Relaxed structures: Y2CoPdC

In Y2CoPdC, every Pd atom was replaced by Cu, Zn or Pt. Each began in the structure of Y2CoPdC, and the atoms and the lattice relaxed within its symmetry.

Y2CoPdC (P4/mmm), relaxed in optB88-vdW (VASP):
{"group": "P4/mmm", "cell": {"a": 4.956, "c": 3.597}, "sites": [["C", "1b", 0, 0, 0.5], ["Co", "1a", 0, 0, 0], ["Pd", "1c", 0.5, 0.5, 0], ["Y", "2e", 0, 0.5, 0.5]]}

Y2CoPdC (P4/mmm), relaxed in SCAN+rVV10 (VASP):
{"group": "P4/mmm", "cell": {"a": 4.944, "c": 3.551}, "sites": [["C", "1b", 0, 0, 0.5], ["Co", "1a", 0, 0, 0], ["Pd", "1c", 0.5, 0.5, 0], ["Y", "2e", 0, 0.5, 0.5]]}

Y2CoPdC (P4/mmm), relaxed in rSCAN (VASP):
{"group": "P4/mmm", "cell": {"a": 4.959, "c": 3.572}, "sites": [["C", "1b", 0, 0, 0.5], ["Co", "1a", 0, 0, 0], ["Pd", "1c", 0.5, 0.5, 0], ["Y", "2e", 0, 0.5, 0.5]]}

Y2CoCuC (P4/mmm), relaxed in PBEsol (our DFT code):
{"group": "P4/mmm", "cell": {"a": 4.882, "c": 3.565}, "sites": [["C", "1b", 0, 0, 0.5], ["Co", "1a", 0, 0, 0], ["Cu", "1c", 0.5, 0.5, 0], ["Y", "2e", 0, 0.5, 0.5]]}

Y2CoCuC (P4/mmm), relaxed in optB88-vdW (VASP):
{"group": "P4/mmm", "cell": {"a": 4.927, "c": 3.604}, "sites": [["C", "1b", 0, 0, 0.5], ["Co", "1a", 0, 0, 0], ["Cu", "1c", 0.5, 0.5, 0], ["Y", "2e", 0, 0.5, 0.5]]}

Y2CoCuC (P4/mmm), relaxed in rSCAN (VASP):
{"group": "P4/mmm", "cell": {"a": 4.929, "c": 3.579}, "sites": [["C", "1b", 0, 0, 0.5], ["Co", "1a", 0, 0, 0], ["Cu", "1c", 0.5, 0.5, 0], ["Y", "2e", 0, 0.5, 0.5]]}

Y2CoCuC (P4/mmm), relaxed in HSE06 (our DFT code):
{"group": "P4/mmm", "cell": {"a": 4.938, "c": 3.568}, "sites": [["C", "1b", 0, 0, 0.5], ["Co", "1a", 0, 0, 0], ["Cu", "1c", 0.5, 0.5, 0], ["Y", "2e", 0, 0.5, 0.5]]}

Y2CoZnC (P4/mmm), relaxed in PBEsol (our DFT code):
{"group": "P4/mmm", "cell": {"a": 4.922, "c": 3.591}, "sites": [["C", "1b", 0, 0, 0.5], ["Co", "1a", 0, 0, 0], ["Y", "2e", 0, 0.5, 0.5], ["Zn", "1c", 0.5, 0.5, 0]]}

Y2CoZnC (P4/mmm), relaxed in optB88-vdW (VASP):
{"group": "P4/mmm", "cell": {"a": 4.969, "c": 3.63}, "sites": [["C", "1b", 0, 0, 0.5], ["Co", "1a", 0, 0, 0], ["Y", "2e", 0, 0.5, 0.5], ["Zn", "1c", 0.5, 0.5, 0]]}

Y2CoZnC (P4/mmm), relaxed in SCAN+rVV10 (VASP):
{"group": "P4/mmm", "cell": {"a": 4.963, "c": 3.584}, "sites": [["C", "1b", 0, 0, 0.5], ["Co", "1a", 0, 0, 0], ["Y", "2e", 0, 0.5, 0.5], ["Zn", "1c", 0.5, 0.5, 0]]}

Y2CoZnC (P4/mmm), relaxed in rSCAN (VASP):
{"group": "P4/mmm", "cell": {"a": 4.972, "c": 3.605}, "sites": [["C", "1b", 0, 0, 0.5], ["Co", "1a", 0, 0, 0], ["Y", "2e", 0, 0.5, 0.5], ["Zn", "1c", 0.5, 0.5, 0]]}

Y2CoZnC (P4/mmm), relaxed in HSE06 (our DFT code):
{"group": "P4/mmm", "cell": {"a": 4.985, "c": 3.585}, "sites": [["C", "1b", 0, 0, 0.5], ["Co", "1a", 0, 0, 0], ["Y", "2e", 0, 0.5, 0.5], ["Zn", "1c", 0.5, 0.5, 0]]}

Y2CoPtC (P4/mmm), relaxed in optB88-vdW (VASP):
{"group": "P4/mmm", "cell": {"a": 4.95, "c": 3.591}, "sites": [["C", "1b", 0, 0, 0.5], ["Co", "1a", 0, 0, 0], ["Pt", "1c", 0.5, 0.5, 0], ["Y", "2e", 0, 0.5, 0.5]]}

Y2CoPtC (P4/mmm), relaxed in rSCAN (VASP):
{"group": "P4/mmm", "cell": {"a": 4.949, "c": 3.565}, "sites": [["C", "1b", 0, 0, 0.5], ["Co", "1a", 0, 0, 0], ["Pt", "1c", 0.5, 0.5, 0], ["Y", "2e", 0, 0.5, 0.5]]}

Y2CoPtC (P4/mmm), relaxed in HSE06 (our DFT code):
{"group": "P4/mmm", "cell": {"a": 4.948, "c": 3.554}, "sites": [["C", "1b", 0, 0, 0.5], ["Co", "1a", 0, 0, 0], ["Pt", "1c", 0.5, 0.5, 0], ["Y", "2e", 0, 0.5, 0.5]]}

Y2CoCuC (P4/mmm), held on the lattice of Y2CoPdC, spin-polarized, relaxed in r2SCAN (our DFT code):
{"group": "P4/mmm", "cell": {"a": 4.967, "c": 3.569}, "sites": [["C", "1b", 0, 0, 0.5], ["Co", "1a", 0, 0, 0], ["Cu", "1c", 0.5, 0.5, 0], ["Y", "2e", 0, 0.5, 0.5]]}

Y2CoCuC (P4/mmm), held on the lattice of Y2CoPdC, spin-polarized, relaxed in PBEsol (our DFT code):
{"group": "P4/mmm", "cell": {"a": 4.911, "c": 3.558}, "sites": [["C", "1b", 0, 0, 0.5], ["Co", "1a", 0, 0, 0], ["Cu", "1c", 0.5, 0.5, 0], ["Y", "2e", 0, 0.5, 0.5]]}

Y2CoCuC (P4/mmm), held on the lattice of Y2CoPdC, spin-polarized, relaxed in optB88-vdW (VASP):
{"group": "P4/mmm", "cell": {"a": 4.956, "c": 3.597}, "sites": [["C", "1b", 0, 0, 0.5], ["Co", "1a", 0, 0, 0], ["Cu", "1c", 0.5, 0.5, 0], ["Y", "2e", 0, 0.5, 0.5]]}

Y2CoCuC (P4/mmm), held on the lattice of Y2CoPdC, spin-polarized, relaxed in rSCAN (VASP):
{"group": "P4/mmm", "cell": {"a": 4.958, "c": 3.572}, "sites": [["C", "1b", 0, 0, 0.5], ["Co", "1a", 0, 0, 0], ["Cu", "1c", 0.5, 0.5, 0], ["Y", "2e", 0, 0.5, 0.5]]}

Y2CoCuC (P4/mmm), held on the lattice of Y2CoPdC, spin-polarized, relaxed in HSE06 (our DFT code):
{"group": "P4/mmm", "cell": {"a": 4.96, "c": 3.562}, "sites": [["C", "1b", 0, 0, 0.5], ["Co", "1a", 0, 0, 0], ["Cu", "1c", 0.5, 0.5, 0], ["Y", "2e", 0, 0.5, 0.5]]}
